Crystal record: Ge2HfZrO6 (Pm)

This crystal was built from GeHfO3 (R3c; itself made from ZnSnO3 by substitution) by making a 1 + 1 superlattice of Hf and Zr (11-20) planes (on the ordered crystal's own axes).

Method
Structure relaxed by HSE06 in the program VASP. Also run on that structure: the hybrid ωB97X (VASP). Relaxed separately: r2SCAN (VASP) and the machine-learned potential SevenNet-l3i5.

Computing times, on virtual CPUs of a shared AMD EPYC server
Method | k-points | One run
HSE06 (VASP) | 4×3×3 | 16 min on 16 CPUs
r2SCAN (VASP) | 6×4×4 | 3.6 min on 2 CPUs
ωB97X (VASP) | 4×3×3 | 9.6 min on 16 CPUs
SevenNet-l3i5 | n/a | under 1 s on 1 CPU
One run is the wall time to compute the 10-atom cell from scratch, at fixed geometry with those k-points, plus any analysis of its bands, orbitals and charges, which differs between methods. Semilocal runs correct the energies, forces and stresses of HSE06 (VASP) for a coarse k-mesh, and a single run's time leaves them out.

ωB97X is a long-range-corrected hybrid that was fitted to molecules, and leaves out a solid's screening. ωB97X typically makes a semiconductor's gap 4.2 eV too wide. The HSE06 k-mesh is coarse, which can put its gap about 0.05 eV off.

Structure
Monoclinic, Pm (No. 6), with a = 4.133 Å, b = 5.780 Å, c = 5.911 Å, β = 91.8°
O 2c (0.061, 0.276, 0.217), 2c (0.059, 0.226, 0.713), 1a (0.509, 0, 0.939), 1b (0.512, 1/2, 0.442)
Ge 1a (0.380, 0, 0.615), 1b (0.386, 1/2, 0.118)
Zr 1a (0.988, 0, 0.011)
Hf 1b (0.992, 1/2, 0.509)

Hf has 6 O at 2.00 to 2.20 Å; Zr has 6 O at 2.01 to 2.22 Å; Ge has 3 O at 1.97 Å.

Properties
Property | HSE06 | r2SCAN | SevenNet-l3i5 | ωB97X
Band gap (eV) | 4.68 | 3.94 | n/a | 9.44
Formation energy (eV/atom) | −2.576 | −2.697 | −2.432 | n/a
Volume per atom (Å³) | 14.11 | 14.14 | 14.80 | n/a
Bulk modulus (GPa) | n/a | n/a | 104 | n/a

In HSE06 the gap is nearly direct in this ordered cell. TASK in the program GPAW has no result, as it didn't converge within the allowed steps. TASK in the program GPAW has no result, as it didn't converge within the allowed steps.

Stability
At 0 K, SevenNet-l3i5 finds no imaginary vibration in a supercell of 80 atoms.